Relaxed structures: Zr2CSi

In Zr2CSi, every Zr atom was replaced by Ti, Nb or Hf. Each began in the structure of Zr2CSi, and the atoms and the lattice relaxed within its symmetry.

Zr2CSi (Pmn21), relaxed in LDA (VASP):
{"group": "Pmn2_1", "cell": {"a": 3.205, "b": 7.14, "c": 5.198}, "sites": [["C", "2a", 0, 0.6872, 0.677], ["Si", "2a", 0, 0.205, 0.8616], ["Zr", "2a", 0, 0.1135, 0.3492], ["Zr", "2a", 0, 0.5372, 0.1123]]}

Zr2CSi (Pmn21), relaxed in MS1 (VASP):
{"group": "Pmn2_1", "cell": {"a": 3.265, "b": 7.235, "c": 5.555}, "sites": [["C", "2a", 0, 0.6712, 0.7232], ["Si", "2a", 0, 0.1937, 0.8279], ["Zr", "2a", 0, 0.1205, 0.323], ["Zr", "2a", 0, 0.5285, 0.1259]]}

Ti2CSi (Pmn21), relaxed in PBEsol (our DFT code):
{"group": "Pmn2_1", "cell": {"a": 2.954, "b": 6.755, "c": 4.801}, "sites": [["C", "2a", 0, 0.6892, 0.664], ["Si", "2a", 0, 0.2064, 0.8703], ["Ti", "2a", 0, 0.1184, 0.3617], ["Ti", "2a", 0, 0.5405, 0.104]]}

Ti2CSi (Pmn21), relaxed in MS1 (VASP):
{"group": "Pmn2_1", "cell": {"a": 2.973, "b": 6.821, "c": 4.884}, "sites": [["C", "2a", 0, 0.6892, 0.6708], ["Si", "2a", 0, 0.2055, 0.8655], ["Ti", "2a", 0, 0.1187, 0.3567], ["Ti", "2a", 0, 0.5371, 0.107]]}

Nb2CSi (Pmn21), relaxed in LDA (VASP):
{"group": "Pmn2_1", "cell": {"a": 3.05, "b": 6.825, "c": 5.327}, "sites": [["C", "2a", 0, 0.6734, 0.7433], ["Nb", "2a", 0, 0.1218, 0.3225], ["Nb", "2a", 0, 0.5242, 0.1081], ["Si", "2a", 0, 0.1988, 0.8261]]}

Nb2CSi (Pmn21), relaxed in MS1 (VASP):
{"group": "Pmn2_1", "cell": {"a": 3.052, "b": 6.888, "c": 5.386}, "sites": [["C", "2a", 0, 0.6729, 0.7451], ["Nb", "2a", 0, 0.1245, 0.3217], ["Nb", "2a", 0, 0.522, 0.1085], ["Si", "2a", 0, 0.1983, 0.8247]]}

Nb2CSi (Pmn21), relaxed in r2SCAN (VASP):
{"group": "Pmn2_1", "cell": {"a": 3.085, "b": 6.892, "c": 5.432}, "sites": [["C", "2a", 0, 0.6726, 0.7496], ["Nb", "2a", 0, 0.1229, 0.3194], ["Nb", "2a", 0, 0.5227, 0.1082], ["Si", "2a", 0, 0.1979, 0.8229]]}

Hf2CSi (Pmn21), relaxed in PBEsol (our DFT code):
{"group": "Pmn2_1", "cell": {"a": 3.211, "b": 7.076, "c": 5.45}, "sites": [["C", "2a", 0, 0.6648, 0.7313], ["Hf", "2a", 0, 0.1228, 0.3193], ["Hf", "2a", 0, 0.5335, 0.1268], ["Si", "2a", 0, 0.1886, 0.8227]]}

Hf2CSi (Pmn21), relaxed in MS1 (VASP):
{"group": "Pmn2_1", "cell": {"a": 3.215, "b": 7.129, "c": 5.503}, "sites": [["C", "2a", 0, 0.6642, 0.7339], ["Hf", "2a", 0, 0.1245, 0.3172], ["Hf", "2a", 0, 0.5314, 0.1298], ["Si", "2a", 0, 0.1874, 0.8191]]}

Ti2CSi (Pmn21), held on the lattice of Zr2CSi, relaxed in PBEsol (our DFT code):
{"group": "Pmn2_1", "cell": {"a": 3.219, "b": 7.169, "c": 5.231}, "sites": [["C", "2a", 0, 0.6616, 0.7296], ["Si", "2a", 0, 0.1867, 0.8243], ["Ti", "2a", 0, 0.1419, 0.3204], ["Ti", "2a", 0, 0.5168, 0.1257]]}

Ti2CSi (Pmn21), held on the lattice of Zr2CSi, relaxed in MS1 (VASP):
{"group": "Pmn2_1", "cell": {"a": 3.264, "b": 7.233, "c": 5.554}, "sites": [["C", "2a", 0, 0.6128, 0.7764], ["Si", "2a", 0, 0.1226, 0.7578], ["Ti", "2a", 0, 0.1842, 0.2657], ["Ti", "2a", 0, 0.5813, 0.2]]}
